Relaxed structures: SnGe5

Hydrostatic pressure was applied to SnGe5. The atoms and the lattice relaxed at each pressure.

SnGe5 (P3m1), relaxed in MS-B86bl (VASP):
{"group": "P3m1", "cell": {"a": 4.141, "c": 10.173}, "sites": [["Ge", "1a", 0, 0, 0.0125], ["Ge", "1b", "1/3", "2/3", 0.4098], ["Ge", "1b", "1/3", "2/3", 0.6542], ["Ge", "1c", "2/3", "1/3", 0.0885], ["Ge", "1c", "2/3", "1/3", 0.3332], ["Sn", "1a", 0, 0, 0.7519]]}

SnGe5 (P3m1), relaxed in HSE06 (our DFT code):
{"group": "P3m1", "cell": {"a": 4.128, "c": 10.131}, "sites": [["Ge", "1a", 0, 0, 0.0118], ["Ge", "1b", "1/3", "2/3", 0.411], ["Ge", "1b", "1/3", "2/3", 0.6535], ["Ge", "1c", "2/3", "1/3", 0.0898], ["Ge", "1c", "2/3", "1/3", 0.3335], ["Sn", "1a", 0, 0, 0.7503]]}

SnGe5 (P3m1), at 1.5 GPa, relaxed in r2SCAN (our DFT code):
{"group": "P3m1", "cell": {"a": 4.094, "c": 10.046}, "sites": [["Ge", "1a", 0, 0, 0.0125], ["Ge", "1b", "1/3", "2/3", 0.4105], ["Ge", "1b", "1/3", "2/3", 0.6528], ["Ge", "1c", "2/3", "1/3", 0.0899], ["Ge", "1c", "2/3", "1/3", 0.3336], ["Sn", "1a", 0, 0, 0.7508]]}

SnGe5 (P3m1), at 1.5 GPa, relaxed in PBEsol (our DFT code):
{"group": "P3m1", "cell": {"a": 4.088, "c": 10.038}, "sites": [["Ge", "1a", 0, 0, 0.0127], ["Ge", "1b", "1/3", "2/3", 0.4101], ["Ge", "1b", "1/3", "2/3", 0.6525], ["Ge", "1c", "2/3", "1/3", 0.0897], ["Ge", "1c", "2/3", "1/3", 0.3335], ["Sn", "1a", 0, 0, 0.7514]]}

SnGe5 (P3m1), at 1.5 GPa, relaxed in MS-B86bl (VASP):
{"group": "P3m1", "cell": {"a": 4.106, "c": 10.093}, "sites": [["Ge", "1a", 0, 0, 0.0129], ["Ge", "1b", "1/3", "2/3", 0.4096], ["Ge", "1b", "1/3", "2/3", 0.6539], ["Ge", "1c", "2/3", "1/3", 0.0884], ["Ge", "1c", "2/3", "1/3", 0.3332], ["Sn", "1a", 0, 0, 0.752]]}

SnGe5 (P3m1), at 1.5 GPa, relaxed in HSE06 (our DFT code):
{"group": "P3m1", "cell": {"a": 4.097, "c": 10.059}, "sites": [["Ge", "1a", 0, 0, 0.012], ["Ge", "1b", "1/3", "2/3", 0.4108], ["Ge", "1b", "1/3", "2/3", 0.6533], ["Ge", "1c", "2/3", "1/3", 0.0897], ["Ge", "1c", "2/3", "1/3", 0.3335], ["Sn", "1a", 0, 0, 0.7507]]}

SnGe5 (P3m1), at 1.5 GPa, relaxed in LDA (CP2K):
{"group": "P3m1", "cell": {"a": 4.03, "c": 9.878}, "sites": [["Ge", "1a", 0, 0, 0.012], ["Ge", "1b", "1/3", "2/3", 0.4106], ["Ge", "1b", "1/3", "2/3", 0.6536], ["Ge", "1c", "2/3", "1/3", 0.0896], ["Ge", "1c", "2/3", "1/3", 0.3336], ["Sn", "1a", 0, 0, 0.7506]]}

SnGe5 (P3m1), at 3 GPa, relaxed in r2SCAN (our DFT code):
{"group": "P3m1", "cell": {"a": 4.065, "c": 9.983}, "sites": [["Ge", "1a", 0, 0, 0.0126], ["Ge", "1b", "1/3", "2/3", 0.4104], ["Ge", "1b", "1/3", "2/3", 0.6526], ["Ge", "1c", "2/3", "1/3", 0.0899], ["Ge", "1c", "2/3", "1/3", 0.3335], ["Sn", "1a", 0, 0, 0.7511]]}

SnGe5 (P3m1), at 3 GPa, relaxed in PBEsol (our DFT code):
{"group": "P3m1", "cell": {"a": 4.059, "c": 9.969}, "sites": [["Ge", "1a", 0, 0, 0.0129], ["Ge", "1b", "1/3", "2/3", 0.4099], ["Ge", "1b", "1/3", "2/3", 0.6523], ["Ge", "1c", "2/3", "1/3", 0.0897], ["Ge", "1c", "2/3", "1/3", 0.3336], ["Sn", "1a", 0, 0, 0.7517]]}

SnGe5 (P3m1), at 3 GPa, relaxed in MS-B86bl (VASP):
{"group": "P3m1", "cell": {"a": 4.074, "c": 10.019}, "sites": [["Ge", "1a", 0, 0, 0.0131], ["Ge", "1b", "1/3", "2/3", 0.4095], ["Ge", "1b", "1/3", "2/3", 0.6529], ["Ge", "1c", "2/3", "1/3", 0.0892], ["Ge", "1c", "2/3", "1/3", 0.3334], ["Sn", "1a", 0, 0, 0.7518]]}

SnGe5 (P3m1), at 3 GPa, relaxed in HSE06 (our DFT code):
{"group": "P3m1", "cell": {"a": 4.069, "c": 9.993}, "sites": [["Ge", "1a", 0, 0, 0.0121], ["Ge", "1b", "1/3", "2/3", 0.4106], ["Ge", "1b", "1/3", "2/3", 0.6531], ["Ge", "1c", "2/3", "1/3", 0.0897], ["Ge", "1c", "2/3", "1/3", 0.3335], ["Sn", "1a", 0, 0, 0.7509]]}

SnGe5 (P3m1), at 3 GPa, relaxed in LDA (CP2K):
{"group": "P3m1", "cell": {"a": 4.003, "c": 9.815}, "sites": [["Ge", "1a", 0, 0, 0.0121], ["Ge", "1b", "1/3", "2/3", 0.4105], ["Ge", "1b", "1/3", "2/3", 0.6534], ["Ge", "1c", "2/3", "1/3", 0.0895], ["Ge", "1c", "2/3", "1/3", 0.3336], ["Sn", "1a", 0, 0, 0.7508]]}

SnGe5 (P3m1), at 4.5 GPa, relaxed in r2SCAN (our DFT code):
{"group": "P3m1", "cell": {"a": 4.039, "c": 9.924}, "sites": [["Ge", "1a", 0, 0, 0.0127], ["Ge", "1b", "1/3", "2/3", 0.4102], ["Ge", "1b", "1/3", "2/3", 0.6524], ["Ge", "1c", "2/3", "1/3", 0.0899], ["Ge", "1c", "2/3", "1/3", 0.3335], ["Sn", "1a", 0, 0, 0.7513]]}

SnGe5 (P3m1), at 4.5 GPa, relaxed in PBEsol (our DFT code):
{"group": "P3m1", "cell": {"a": 4.033, "c": 9.906}, "sites": [["Ge", "1a", 0, 0, 0.0131], ["Ge", "1b", "1/3", "2/3", 0.4096], ["Ge", "1b", "1/3", "2/3", 0.6521], ["Ge", "1c", "2/3", "1/3", 0.0896], ["Ge", "1c", "2/3", "1/3", 0.3336], ["Sn", "1a", 0, 0, 0.752]]}

SnGe5 (P3m1), at 4.5 GPa, relaxed in MS-B86bl (VASP):
{"group": "P3m1", "cell": {"a": 4.05, "c": 9.94}, "sites": [["Ge", "1a", 0, 0, 0.0125], ["Ge", "1b", "1/3", "2/3", 0.411], ["Ge", "1b", "1/3", "2/3", 0.6519], ["Ge", "1c", "2/3", "1/3", 0.0891], ["Ge", "1c", "2/3", "1/3", 0.3345], ["Sn", "1a", 0, 0, 0.7509]]}

SnGe5 (P3m1), at 4.5 GPa, relaxed in HSE06 (our DFT code):
{"group": "P3m1", "cell": {"a": 4.043, "c": 9.934}, "sites": [["Ge", "1a", 0, 0, 0.0122], ["Ge", "1b", "1/3", "2/3", 0.4105], ["Ge", "1b", "1/3", "2/3", 0.6529], ["Ge", "1c", "2/3", "1/3", 0.0897], ["Ge", "1c", "2/3", "1/3", 0.3335], ["Sn", "1a", 0, 0, 0.7512]]}

SnGe5 (P3m1), at 4.5 GPa, relaxed in LDA (CP2K):
{"group": "P3m1", "cell": {"a": 3.978, "c": 9.758}, "sites": [["Ge", "1a", 0, 0, 0.0122], ["Ge", "1b", "1/3", "2/3", 0.4104], ["Ge", "1b", "1/3", "2/3", 0.6533], ["Ge", "1c", "2/3", "1/3", 0.0895], ["Ge", "1c", "2/3", "1/3", 0.3336], ["Sn", "1a", 0, 0, 0.751]]}

SnGe5 (P3m1), at 6 GPa, relaxed in r2SCAN (our DFT code):
{"group": "P3m1", "cell": {"a": 4.015, "c": 9.87}, "sites": [["Ge", "1a", 0, 0, 0.0128], ["Ge", "1b", "1/3", "2/3", 0.4101], ["Ge", "1b", "1/3", "2/3", 0.6522], ["Ge", "1c", "2/3", "1/3", 0.0898], ["Ge", "1c", "2/3", "1/3", 0.3335], ["Sn", "1a", 0, 0, 0.7516]]}

SnGe5 (P3m1), at 6 GPa, relaxed in PBEsol (our DFT code):
{"group": "P3m1", "cell": {"a": 4.008, "c": 9.849}, "sites": [["Ge", "1a", 0, 0, 0.0132], ["Ge", "1b", "1/3", "2/3", 0.4094], ["Ge", "1b", "1/3", "2/3", 0.6519], ["Ge", "1c", "2/3", "1/3", 0.0896], ["Ge", "1c", "2/3", "1/3", 0.3336], ["Sn", "1a", 0, 0, 0.7523]]}

SnGe5 (P3m1), at 6 GPa, relaxed in MS-B86bl (VASP):
{"group": "P3m1", "cell": {"a": 4.026, "c": 9.888}, "sites": [["Ge", "1a", 0, 0, 0.0126], ["Ge", "1b", "1/3", "2/3", 0.4109], ["Ge", "1b", "1/3", "2/3", 0.6519], ["Ge", "1c", "2/3", "1/3", 0.0891], ["Ge", "1c", "2/3", "1/3", 0.3343], ["Sn", "1a", 0, 0, 0.7512]]}

SnGe5 (P3m1), at 6 GPa, relaxed in HSE06 (our DFT code):
{"group": "P3m1", "cell": {"a": 4.019, "c": 9.881}, "sites": [["Ge", "1a", 0, 0, 0.0124], ["Ge", "1b", "1/3", "2/3", 0.4103], ["Ge", "1b", "1/3", "2/3", 0.6527], ["Ge", "1c", "2/3", "1/3", 0.0896], ["Ge", "1c", "2/3", "1/3", 0.3335], ["Sn", "1a", 0, 0, 0.7515]]}

SnGe5 (P3m1), at 6 GPa, relaxed in LDA (CP2K):
{"group": "P3m1", "cell": {"a": 3.954, "c": 9.705}, "sites": [["Ge", "1a", 0, 0, 0.0123], ["Ge", "1b", "1/3", "2/3", 0.4102], ["Ge", "1b", "1/3", "2/3", 0.6531], ["Ge", "1c", "2/3", "1/3", 0.0895], ["Ge", "1c", "2/3", "1/3", 0.3336], ["Sn", "1a", 0, 0, 0.7513]]}
